Relaxed structures: Fe3CoPtNi5

In Fe3CoPtNi5, every Fe atom was replaced by Cr, Mn or Pd. Each began in the structure of Fe3CoPtNi5, and the atoms and the lattice relaxed within its symmetry.

Fe3CoPtNi5 (Pm), spin-polarized, relaxed in r2SCAN (VASP):
{"group": "Pm", "cell": {"a": 6.175, "b": 2.557, "c": 7.611, "beta": 106.21}, "sites": [["Co", "1a", 0.7098, 0, 0.6059], ["Fe", "1a", 0.0975, 0, 0.8028], ["Fe", "1a", 0.5014, 0, 0.9977], ["Fe", "1a", 0.8928, 0, 0.1933], ["Ni", "1b", 0.2015, 0.5, 0.0932], ["Ni", "1b", 0.4012, 0.5, 0.7067], ["Ni", "1b", 0.6053, 0.5, 0.2975], ["Ni", "1b", 0.7984, 0.5, 0.8964], ["Ni", "1b", 0.9931, 0.5, 0.5059], ["Pt", "1a", 0.2989, 0, 0.4005]]}

Pd3CoPtNi5 (Pm), spin-polarized, relaxed in r2SCAN (VASP):
{"group": "Pm", "cell": {"a": 6.395, "b": 2.671, "c": 7.596, "beta": 103.36}, "sites": [["Co", "1a", 0.7012, 0, 0.6004], ["Ni", "1b", 0.2015, 0.5, 0.1016], ["Ni", "1b", 0.4123, 0.5, 0.7001], ["Ni", "1b", 0.609, 0.5, 0.3122], ["Ni", "1b", 0.7895, 0.5, 0.887], ["Ni", "1b", 0.988, 0.5, 0.4995], ["Pd", "1a", 0.092, 0, 0.7977], ["Pd", "1a", 0.5001, 0, 0.9986], ["Pd", "1a", 0.8984, 0, 0.1988], ["Pt", "1a", 0.308, 0, 0.4042]]}

Pd3CoPtNi5 (Pm), held on the lattice of Fe3CoPtNi5, spin-polarized, relaxed in PBEsol (Quantum ESPRESSO):
{"group": "Pm", "cell": {"a": 6.126, "b": 2.532, "c": 7.536, "beta": 106.07}, "sites": [["Co", "1a", 0.7015, 0, 0.6009], ["Ni", "1b", 0.2005, 0.5, 0.1005], ["Ni", "1b", 0.41, 0.5, 0.6992], ["Ni", "1b", 0.6074, 0.5, 0.3119], ["Ni", "1b", 0.7925, 0.5, 0.8879], ["Ni", "1b", 0.9906, 0.5, 0.501], ["Pd", "1a", 0.0932, 0, 0.796], ["Pd", "1a", 0.4984, 0, 0.0006], ["Pd", "1a", 0.8991, 0, 0.197], ["Pt", "1a", 0.3067, 0, 0.4052]]}
